Relaxed structures: AgBiSe2

In AgBiSe2, every Bi atom was replaced by As, Y or Sb. Each began in the structure of AgBiSe2, and the atoms and the lattice relaxed within its symmetry.

AgBiSe2 (P3m1), unstable to distortion according to a learned potential, relaxed in PBE (VASP):
{"group": "P3m1", "cell": {"a": 4.806, "c": 6.507}, "sites": [["Ag", "1a", 0, 0, 0.9708], ["Bi", "1b", "1/3", "2/3", 0.4908], ["Se", "1a", 0, 0, 0.3885], ["Se", "1b", "1/3", "2/3", 0.8999]]}

AgAsSe2 (P3m1), unstable to distortion according to a learned potential, relaxed in PBE (VASP):
{"group": "P3m1", "cell": {"a": 4.527, "c": 6.274}, "sites": [["Ag", "1a", 0, 0, 0.9831], ["As", "1b", "1/3", "2/3", 0.4907], ["Se", "1a", 0, 0, 0.4069], ["Se", "1b", "1/3", "2/3", 0.8693]]}

AgYSe2 (P3m1), relaxed in PBE (VASP):
{"group": "P3m1", "cell": {"a": 4.708, "c": 5.896}, "sites": [["Ag", "1a", 0, 0, 0.8659], ["Se", "1a", 0, 0, 0.4054], ["Se", "1b", "1/3", "2/3", 0.9691], ["Y", "1b", "1/3", "2/3", 0.5096]]}

AgYSe2 (P3m1), held on the lattice of AgBiSe2, relaxed in PBE (VASP):
{"group": "P3m1", "cell": {"a": 4.806, "c": 6.506}, "sites": [["Ag", "1a", 0, 0, 0.8529], ["Se", "1a", 0, 0, 0.426], ["Se", "1b", "1/3", "2/3", 0.9403], ["Y", "1b", "1/3", "2/3", 0.5307]]}
